Relaxed structures: Mo3VSe8

The amount of S in Mo3VSe8 was varied, by putting it in place of one Se atom (site 2 of 4) in cells of 48, 24 and 12 atoms. In each cell the atoms and the lattice relaxed.

Mo3VSe8 (Pmm2), relaxed in r2SCAN+D3(BJ) (our DFT code):
{"group": "Pmm2", "cell": {"a": 3.304, "b": 12.825, "c": 5.735}, "sites": [["Mo", "1a", 0, 0, 0.834], ["Mo", "1b", 0, 0.5, 0.1647], ["Mo", "1c", 0.5, 0, 0.3339], ["Se", "2g", 0, 0.1289, 0.167], ["Se", "2g", 0, 0.3755, 0.8263], ["Se", "2h", 0.5, 0.1288, 0.6673], ["Se", "2h", 0.5, 0.374, 0.3387], ["V", "1d", 0.5, 0.5, 0.6688]]}

Mo3VSe8 (Pmm2), relaxed in LDA (GPAW):
{"group": "Pmm2", "cell": {"a": 3.249, "b": 12.427, "c": 5.636}, "sites": [["Mo", "1a", 0, 0, 0.834], ["Mo", "1b", 0, 0.5, 0.1672], ["Mo", "1c", 0.5, 0, 0.3341], ["Se", "2g", 0, 0.133, 0.167], ["Se", "2g", 0, 0.3724, 0.8262], ["Se", "2h", 0.5, 0.1329, 0.6675], ["Se", "2h", 0.5, 0.3695, 0.339], ["V", "1d", 0.5, 0.5, 0.6651]]}

Mo3VSe8 (Pmm2), relaxed in HSE06+D3(BJ) (our DFT code):
{"group": "Pmm2", "cell": {"a": 3.232, "b": 12.34, "c": 5.6}, "sites": [["Mo", "1a", 0, 0, 0.8337], ["Mo", "1b", 0, 0.5, 0.1583], ["Mo", "1c", 0.5, 0, 0.3333], ["Se", "2g", 0, 0.1342, 0.1666], ["Se", "2g", 0, 0.369, 0.8253], ["Se", "2h", 0.5, 0.1338, 0.6669], ["Se", "2h", 0.5, 0.3705, 0.3408], ["V", "1d", 0.5, 0.5, 0.6754]]}

S substituting for Se (site 2 of 4) in Mo3VSe8 (Pmm2), 3.12% S, relaxed in r2SCAN+D3(BJ) (our DFT code):
48
Lattice="-6.6001 -0.0002 -5.7281 6.6001 -0.0002 -5.7281 0 -12.8034 -0.0005" pbc="T T T"
Se 0.003 -11.142 -10.499
Mo 0.034 -6.41 -10.484
Se -0.001 -1.649 -10.501
Mo -1.649 -12.797 -9.545
Mo 1.65 -12.8 -9.545
Se -1.636 -8.035 -9.517
S 1.65 -7.879 -9.513
Se -1.65 -4.801 -9.517
Se 1.65 -4.741 -9.515
V 1.65 -6.413 -7.675
Se -1.65 -11.146 -7.635
Se 1.65 -11.143 -7.639
V -1.645 -6.419 -7.632
Se -1.65 -1.647 -7.635
Se 1.65 -1.647 -7.633
Mo -3.3 -12.797 -6.679
Mo 0.001 -12.797 -6.681
Mo 3.299 -12.797 -6.681
Se -3.305 -8.005 -6.704
Se 0.008 -8.009 -6.738
Se 3.292 -8.009 -6.738
Se -3.299 -4.825 -6.717
Se 0.002 -4.825 -6.726
Se 3.298 -4.825 -6.726
Se -3.303 -11.142 -4.771
Se 0 -11.144 -4.773
Se 3.3 -11.144 -4.773
Mo -3.334 -6.41 -4.755
Mo -0.003 -6.421 -4.786
Mo 3.303 -6.421 -4.786
Se -3.299 -1.649 -4.773
Se 0 -1.648 -4.772
Se 3.3 -1.648 -4.772
Mo -1.651 -12.797 -3.817
Mo 1.65 -12.798 -3.816
Se -1.664 -8.034 -3.789
Se 1.65 -8.035 -3.786
Se -1.65 -4.801 -3.789
Se 1.65 -4.805 -3.79
Se -1.65 -11.145 -1.907
Se 1.65 -11.146 -1.906
V -1.655 -6.419 -1.904
V 1.65 -6.417 -1.892
Se -1.65 -1.647 -1.906
Se 1.65 -1.648 -1.906
Mo 0 -12.797 -0.951
Se 0.005 -8.005 -0.976
Se -0.001 -4.825 -0.988

S substituting for Se (site 2 of 4) in Mo3VSe8 (Pmm2), 3.12% S, relaxed in rVV10 (our DFT code):
48
Lattice="-6.7099 -0.0002 -5.8228 6.7099 -0.0002 -5.8228 0 -12.9303 -0.0004" pbc="T T T"
Se 0.003 -11.238 -10.673
Mo 0.036 -6.474 -10.653
Se -0.001 -1.68 -10.675
Mo -1.677 -12.924 -9.703
Mo 1.677 -12.927 -9.703
Se -1.663 -8.132 -9.675
S 1.677 -7.963 -9.669
Se -1.677 -4.831 -9.675
Se 1.677 -4.768 -9.673
Se -1.677 -11.242 -7.761
Se 1.677 -11.239 -7.766
V -1.675 -6.482 -7.763
V 1.677 -6.477 -7.807
Se -1.677 -1.679 -7.761
Se 1.677 -1.679 -7.76
Mo -3.355 -12.925 -6.79
Mo 0.001 -12.924 -6.792
Mo 3.354 -12.924 -6.792
Se -3.361 -8.098 -6.814
Se 0.008 -8.101 -6.847
Se 3.347 -8.101 -6.847
Se -3.355 -4.86 -6.826
Se 0.001 -4.861 -6.835
Se 3.353 -4.861 -6.835
Se -3.358 -11.238 -4.85
Se 0 -11.241 -4.852
Se 3.355 -11.241 -4.852
Mo -0.003 -6.485 -4.859
Mo 3.357 -6.485 -4.859
Se -3.353 -1.68 -4.852
Se 0 -1.68 -4.852
Se 3.355 -1.68 -4.852
Mo -3.391 -6.474 -4.83
Mo -1.678 -12.924 -3.88
Mo 1.677 -12.926 -3.879
Se -1.692 -8.131 -3.852
Se -1.678 -4.831 -3.852
Se 1.677 -4.833 -3.853
Se 1.677 -8.133 -3.849
Se -1.678 -11.242 -1.938
Se 1.677 -11.242 -1.938
V -1.68 -6.482 -1.941
V 1.677 -6.48 -1.931
Se -1.677 -1.679 -1.938
Se 1.677 -1.68 -1.937
Mo 0 -12.924 -0.967
Se 0.006 -8.097 -0.991
Se 0 -4.859 -1.003

S substituting for Se (site 2 of 4) in Mo3VSe8 (Pmm2), 3.12% S, relaxed in HSE06+D3(BJ) (our DFT code) (doubtful: the cells may differ in a second way, such as a distortion that only some of them made, so their differences needn't come from the stated change):
48
Lattice="-6.4426 -0.0002 -5.5954 6.4426 -0.0002 -5.5954 0 -12.3748 -0.0004" pbc="T T T"
Se 0.002 -10.71 -10.258
Se -0.004 -1.656 -10.261
Mo 0.024 -6.196 -10.216
Mo -1.61 -12.37 -9.326
Se -1.615 -7.804 -9.295
S 1.611 -7.687 -9.28
Se -1.626 -4.598 -9.294
Se 1.611 -4.521 -9.288
Mo 1.611 0 -9.329
Se -1.611 -10.717 -7.459
Se 1.611 -10.719 -7.469
V 1.611 -6.192 -7.527
Se -1.611 -1.651 -7.459
Se 1.611 -1.649 -7.461
V -1.497 -6.199 -7.402
Se 0.033 -7.852 -6.602
Se 3.188 -7.852 -6.602
Se 0.025 -4.543 -6.588
Se 3.196 -4.543 -6.588
Mo -3.221 -12.371 -6.525
Mo 0.001 -12.371 -6.527
Mo 3.221 -12.371 -6.527
Se -3.202 -7.776 -6.541
Se -3.198 -4.623 -6.548
Se -3.224 -10.71 -4.662
Se 0.001 -10.714 -4.663
Se 3.22 -10.714 -4.663
Mo -0.015 -6.203 -4.748
Mo 3.236 -6.203 -4.748
Se -3.217 -1.656 -4.665
Se 0 -1.654 -4.662
Se 3.221 -1.654 -4.662
Mo -3.246 -6.196 -4.621
Mo -1.611 -12.37 -3.731
Mo 1.611 -12.372 -3.728
Se -1.606 -7.803 -3.7
Se 1.611 -7.792 -3.692
Se -1.595 -4.598 -3.698
Se 1.611 -4.613 -3.693
Se -1.611 -10.717 -1.863
Se 1.611 -10.715 -1.862
Se -1.61 -1.651 -1.864
Se 1.611 -1.654 -1.861
V -1.725 -6.199 -1.807
V 1.611 -6.201 -1.798
Se -0.024 -4.622 -0.953
Mo 0 -12.37 -0.929
Se -0.02 -7.776 -0.945

S substituting for Se (site 2 of 4) in Mo3VSe8 (Pmm2), 6.25% S, relaxed in r2SCAN+D3(BJ) (our DFT code):
24
Lattice="-6.5922 0 0 3.2961 0.0011 5.7184 0 12.7799 0.0025" pbc="T T T"
Se -3.299 1.669 0.955
Se 0.003 1.669 0.955
Mo -3.329 6.362 0.972
Mo 0.033 6.362 0.972
Se -3.294 11.137 0.956
Se -0.002 11.137 0.956
Mo -4.944 0.01 1.908
Mo -1.648 0.014 1.908
Se -1.648 4.744 1.937
S -4.944 4.891 1.942
Se -4.944 8.034 1.938
Se -1.648 7.975 1.935
Se -1.648 1.666 3.815
Se 1.648 1.668 3.811
V -1.648 6.358 3.815
V 1.648 6.361 3.778
Se -1.648 11.139 3.817
Se 1.648 11.138 3.819
Se -3.3 4.776 4.731
Se 0.004 4.776 4.731
Se -3.298 7.948 4.73
Se 0.002 7.948 4.73
Mo -3.297 0.015 4.768
Mo 0.001 0.015 4.768

S substituting for Se (site 2 of 4) in Mo3VSe8 (Pmm2), 6.25% S, relaxed in rVV10 (our DFT code):
24
Lattice="-6.7025 0 0 3.3512 0.0008 5.8136 0 12.9068 0.0018" pbc="T T T"
Se -3.355 1.699 0.971
Se 0.003 1.699 0.971
Mo -3.384 6.425 0.989
Mo 0.033 6.425 0.989
Se -3.349 11.231 0.971
Se -0.002 11.231 0.971
Mo -5.027 0.009 1.94
Mo -1.676 0.014 1.939
Se -1.676 4.775 1.968
S -5.027 4.936 1.975
Se -5.027 8.131 1.97
Se -1.676 8.07 1.966
V 1.676 6.424 3.839
Se -1.676 1.695 3.878
Se 1.676 1.698 3.874
V -1.676 6.421 3.876
Se -1.676 11.233 3.88
Se 1.676 11.233 3.882
Mo -3.352 0.013 4.847
Mo 0.001 0.013 4.847
Se -3.354 4.809 4.811
Se 0.003 4.809 4.811
Se -3.352 8.04 4.809
Se 0.001 8.04 4.809

S substituting for Se (site 2 of 4) in Mo3VSe8 (Pmm2), 6.25% S, relaxed in HSE06+D3(BJ) (our DFT code) (doubtful: the cells may differ in a second way, such as a distortion that only some of them made, so their differences needn't come from the stated change):
24
Lattice="-6.445 0 0 3.2225 0.0008 5.592 0 12.3207 0.0018" pbc="T T T"
Se -3.227 1.669 0.935
Se 0.004 1.669 0.935
Mo -3.276 6.136 0.944
Mo 0.053 6.136 0.944
Se -3.221 10.673 0.934
Se -0.002 10.673 0.934
Mo -4.834 0.007 1.866
Mo -1.611 0.012 1.866
Se -1.611 4.526 1.911
S -4.834 4.659 1.888
Se -1.611 7.744 1.905
Se -4.834 7.8 1.884
Se -1.611 1.664 3.732
Se 1.611 1.667 3.727
V -1.611 6.132 3.709
V 1.611 6.133 3.736
Se -1.611 10.676 3.733
Se 1.611 10.676 3.736
Se -3.233 4.544 4.621
Se 0.01 4.544 4.621
Se -3.232 7.727 4.619
Se 0.009 7.727 4.619
Mo -3.223 0.012 4.663
Mo 0.001 0.012 4.663

S substituting for Se (site 2 of 4) in Mo3VSe8 (Pmm2), 12.5% S, relaxed in r2SCAN+D3(BJ) (our DFT code):
12
Lattice="-3.2889 0 0 0 -0.0005 -5.7018 0 -12.7369 -0.0011" pbc="T T T"
Se 0 -1.632 -4.751
Se 0 -11.051 -4.748
Mo 0 -6.426 -4.715
Mo -1.644 -12.711 -3.8
S -1.644 -7.896 -3.771
Se -1.644 -4.762 -3.777
Se -1.644 -11.054 -1.901
V -1.644 -6.433 -1.941
Se -1.644 -1.631 -1.895
Se 0 -8.008 -0.985
Se 0 -4.849 -0.988
Mo 0 -12.708 -0.947

S substituting for Se (site 2 of 4) in Mo3VSe8 (Pmm2), 12.5% S, relaxed in rVV10 (our DFT code):
12
Lattice="-3.3435 0 0 0 -0.0009 -5.7958 0 -12.8583 -0.002" pbc="T T T"
Se 0 -11.142 -4.828
Mo 0 -6.489 -4.793
Se 0 -1.666 -4.83
Mo -1.672 -12.835 -3.865
S -1.672 -7.976 -3.832
Se -1.672 -4.79 -3.839
V -1.672 -6.494 -1.972
Se -1.672 -11.147 -1.935
Se -1.672 -1.664 -1.927
Mo 0 -12.831 -0.965
Se 0 -8.1 -1
Se 0 -4.88 -1.003

S substituting for Se (site 2 of 4) in Mo3VSe8 (Pmm2), 12.5% S, relaxed in LDA (GPAW):
12
Lattice="-3.2341 0 0 0 -0.0015 -5.6053 0 -12.3404 -0.0033" pbc="T T T"
Se 0 -10.658 -4.671
Se 0 -1.636 -4.672
Mo 0 -6.229 -4.637
Mo -1.617 -12.32 -3.738
S -1.617 -7.692 -3.704
Se -1.617 -4.566 -3.71
Se -1.617 -10.661 -1.872
V -1.617 -6.228 -1.91
Se -1.617 -1.634 -1.863
Se 0 -7.802 -0.972
Se 0 -4.649 -0.973
Mo 0 -12.315 -0.935

S substituting for Se (site 2 of 4) in Mo3VSe8 (Pmm2), 12.5% S, relaxed in HSE06+D3(BJ) (our DFT code):
12
Lattice="-3.2167 0 0 0 -0.0011 -5.5744 0 -12.2346 -0.0024" pbc="T T T"
Se 0 -10.551 -4.64
Mo 0 -6.172 -4.581
Se 0 -1.636 -4.643
Mo -1.608 -12.213 -3.713
S -1.608 -7.668 -3.686
Se -1.608 -4.494 -3.691
Se -1.608 -10.555 -1.857
V -1.608 -6.176 -1.943
Se -1.608 -1.635 -1.848
Se 0 -7.729 -0.967
Se 0 -4.611 -0.97
Mo 0 -12.209 -0.925
